Computed properties of NaLiNb2O6 (R32)

This crystal was derived from KLiNb2O6 (R32; itself made from LiNbO3 by substitution) by replacing K by Na.

How was it computed?
VASP relaxed the cell in PBEsol, with PBE PAW potentials (Li_sv, O, Na_pv, Nb_sv), a 520 eV cutoff, Gaussian smearing of 0.02 eV. That geometry also served for the hybrid HSE06@PBE (GPAW). A copy was also relaxed with the machine-learned potential SevenNet-0.

Computing times, on virtual CPUs of a shared server
Method | k-points | One run
PBEsol (VASP) | 6×6×6 | not given
HSE06@PBE (GPAW) | 3×3×3 | 1.7 min on 2 CPUs
SevenNet-0 | n/a | under 1 s on 1 CPU
One run is the wall time to compute the 10-atom cell from scratch, at fixed geometry with those k-points, plus any analysis of its bands, orbitals and charges, which differs between methods.

A machine-learned potential finds that this structure, once disturbed, distorts and gains at least 23 meV per atom. The HSE06@PBE k-mesh misses a band edge, which was reached by a step of 0.15 eV along the PBEsol bands. In PBEsol, the valence edge lies off the points of symmetry and was only roughly located, which at times puts the hole mass 10% or more off.

Where are the atoms?
The crystal is trigonal (R32). Its primitive cell in extended XYZ format, in Å:
10
Lattice="2.6734 1.5435 4.5349 -2.6734 1.5435 4.5349 0 -3.087 4.5349" pbc="T T T"
Li 0 0 6.802
O 2.095 0 6.802
O -1.048 -1.815 6.802
O 0.401 1.543 4.535
O -1.537 -0.424 4.535
O 1.136 -1.119 4.535
O -1.048 1.815 6.802
Na 0 0 0
Nb 0 0 3.386
Nb 0 0 10.219

What is known of its stability?
At 0 K, SevenNet-0 finds it unstable, with imaginary vibration at the zone centre (down to 200i cm⁻¹).

What does the calculation predict?
Method | Band gap (eV) | Formation energy (eV/atom) | Volume per atom (Å³) | Harmonic-mean hole mass (m_e)
PBEsol | 2.31 | −2.610 | 11.23 | 2.26
HSE06@PBE | 4.27 | n/a | n/a | n/a
SevenNet-0 | n/a | −2.445 | 11.83 | n/a

In PBEsol the gap is indirect; the valence edge is mainly O p; the conduction edge is mainly Nb d.